Computed properties of HgPbO3 (Cmcm)

HgPbO3 was derived from HgGeO3 (C2/m; itself made from Al2O3 by substitution) by replacing Ge by Pb.

Method
VASP relaxed the cell in PBEsol, with PBE PAW potentials (O, Hg, Pb_d), a 520 eV cutoff, Gaussian smearing of 0.1 eV. A copy was also relaxed with the machine-learned potential SevenNet-0.

Computing times, on virtual CPUs of a shared server
Method | k-points | One run
PBEsol (VASP) | 11×6×11 | 4.6 min on 2 CPUs
r2SCAN+rVV10 (VASP) | 11×6×11 | 7.6 min on 4 CPUs
SevenNet-0 | n/a | under 1 s on 1 CPU
One run is the wall time to compute the 10-atom cell from scratch, at fixed geometry with those k-points, plus any analysis of its bands, orbitals and charges, which differs between methods.

The cell's proportions changed by 39% as it relaxed. A machine-learned potential finds that this structure, once disturbed, distorts and gains at least 30 meV per atom. The density of states is a broadened average over interpolated bands, and can be 20% or more from the value at the Fermi level itself. The orbitals' densities at the program's own Fermi level add up to more than the PBEsol density of states. Two such values in three are over 10% too low, and some by half.

Structure
The crystal is orthorhombic (Cmcm). Its primitive cell in POSCAR format:
HgPbO3
1.0
0 3.6309 0
-0.7748 0 5.5558
6.9004 -1.8155 0.9624
O Pb Hg
6 2 2
Direct
0.8224 0.0001 0.6448
0.1776 0.9999 0.3552
0.4596 0.75 0.9193
0.5404 0.25 0.0807
0.1776 0.5001 0.3552
0.8224 0.4999 0.6448
0.6938 0.25 0.3876
0.3062 0.75 0.6124
0.9535 0.25 0.9069
0.0465 0.75 0.0931

Properties
Property | PBEsol | SevenNet-0
Formation energy (eV/atom) | −0.641 | −0.595
Volume per atom (Å³) | 14.19 | 14.83
Density of states at E_F (states/eV per atom) | 0.09 | n/a

It has no band gap in PBEsol, and the states at the Fermi level are mainly O p.

Stability
At 0 K, SevenNet-0 finds it unstable, with imaginary vibration at the zone centre (down to 86i cm⁻¹).